Sr2Sb2O2S3 (C2/m)

The starting structure is a calculated one, made by putting other elements into a structure from the Materials Project or the Crystallography Open Database and relaxing it with the learned potential PET-OMat.

Method
Our DFT code relaxed the cell in r2SCAN, with our DFT code's soft PAW datasets, plane waves to 500 eV, Gaussian smearing of 0.02 eV. That geometry also served for G0W0@r2SCAN (VASP). A copy was also relaxed with PBEsol (our DFT code).

Computing times, on virtual CPUs of a shared AMD EPYC server
Method | k-points | One run
r2SCAN (our DFT code) | 6×6×6 | 1.8 min on 1 CPU
PBEsol (our DFT code) | 6×6×6 | 49 s on 1 CPU
r2SCAN+rVV10 (our DFT code) | 6×6×6 | 50 s on 1 CPU
HSE06 (our DFT code) | 4×4×4 | 57 s on 2 CPUs
DD-RSH-CAM (our DFT code) | 4×4×4 | 77 s on 2 CPUs
G0W0@r2SCAN (VASP) | 3×3×3 | not given
evGW0@r2SCAN (VASP) | 3×3×3 | not given
One run is the wall time to compute the 9-atom cell from scratch, at fixed geometry with those k-points, plus any analysis of its bands, orbitals and charges, which differs between methods. One run of DD-RSH-CAM (our DFT code) leaves out the run for its permittivity.

The G0W0@r2SCAN k-mesh misses a band edge, which was reached by a step of 0.46 eV along the r2SCAN bands. Spin-orbit coupling is left out of the properties listed below, though the crystal holds Sb. The formation energy's elemental references include the S8 molecule.

Structure
The crystal is monoclinic (C2/m). Its primitive cell in extended XYZ format, in Å:
9
Lattice="-3.9048 0 0 1.9524 6.5007 0.0099 1.9524 1.1302 -7.8008" pbc="T T T"
O -1.952 0.568 -2.667
O 1.952 7.063 -5.124
S 0 0 0
S 0 4.475 -5.465
S 0 3.156 -2.326
Sr -1.952 2.001 -4.773
Sr 1.952 5.63 -3.018
Sb -1.952 1.733 -1.109
Sb 1.952 5.897 -6.682

Properties
Property | r2SCAN | G0W0@r2SCAN | PBEsol
Band gap (eV) | 1.34 | 1.93 | 0.97
Formation energy (eV/atom) | −1.721 | n/a | −1.597
Volume per atom (Å³) | 22.01 | n/a | 21.28
Bulk modulus (GPa) | n/a | n/a | 49

In r2SCAN the gap is indirect; the valence edge is mainly S p. The self-consistent evGW0@r2SCAN in the program VASP gives a band gap of 1.97 eV.

Stability
At 0 K, r2SCAN finds it unstable, with imaginary vibration at the zone centre (down to 72i cm⁻¹), though PBEsol finds no imaginary vibration at the zone centre.